Relaxed structures: PdSn4

In PdSn4, every Sn atom was replaced by Si, Ga, Ge or Pb. Each began in the structure of PdSn4, and the atoms and the lattice relaxed within its symmetry.

PdSn4 (Ccce), relaxed in PBEsol (VASP):
{"group": "Ccce", "origin": 2, "cell": {"a": 6.427, "b": 11.433, "c": 6.408}, "sites": [["Pd", "4a", 0, 0.25, 0.25], ["Sn", "16i", 0.1679, 0.1239, 0.5801]]}

PdSn4 (Ccce), relaxed in MS-PBEl (VASP):
{"group": "Ccce", "origin": 2, "cell": {"a": 6.436, "b": 11.514, "c": 6.438}, "sites": [["Pd", "4a", 0, 0.25, 0.25], ["Sn", "16i", 0.1684, 0.1243, 0.5789]]}

PdSi4 (Ccce), relaxed in r2SCAN (VASP):
{"group": "Ccce", "origin": 2, "cell": {"a": 5.589, "b": 9.828, "c": 5.557}, "sites": [["Pd", "4a", 0, 0.25, 0.25], ["Si", "16i", 0.1609, 0.1122, 0.5955]]}

PdGe4 (Ccce), relaxed in PBEsol (VASP):
{"group": "Ccce", "origin": 2, "cell": {"a": 5.879, "b": 10.184, "c": 5.86}, "sites": [["Ge", "16i", 0.1604, 0.1184, 0.5911], ["Pd", "4a", 0, 0.25, 0.25]]}

PdGe4 (Ccce), relaxed in r2SCAN (VASP):
{"group": "Ccce", "origin": 2, "cell": {"a": 5.928, "b": 10.271, "c": 5.862}, "sites": [["Ge", "16i", 0.1631, 0.118, 0.5948], ["Pd", "4a", 0, 0.25, 0.25]]}

PdPb4 (Ccce), relaxed in MS-PBEl (VASP):
{"group": "Ccce", "origin": 2, "cell": {"a": 6.746, "b": 12.182, "c": 6.673}, "sites": [["Pb", "16i", 0.1711, 0.1274, 0.5756], ["Pd", "4a", 0, 0.25, 0.25]]}

PdPb4 (Ccce), held on the lattice of PdSn4, relaxed in PBEsol (VASP):
{"group": "Ccce", "origin": 2, "cell": {"a": 6.427, "b": 11.433, "c": 6.408}, "sites": [["Pb", "16i", 0.1643, 0.1228, 0.5764], ["Pd", "4a", 0, 0.25, 0.25]]}

PdPb4 (Ccce), held on the lattice of PdSn4, relaxed in r2SCAN (VASP):
{"group": "Ccce", "origin": 2, "cell": {"a": 6.464, "b": 11.603, "c": 6.445}, "sites": [["Pb", "16i", 0.1658, 0.1227, 0.5762], ["Pd", "4a", 0, 0.25, 0.25]]}
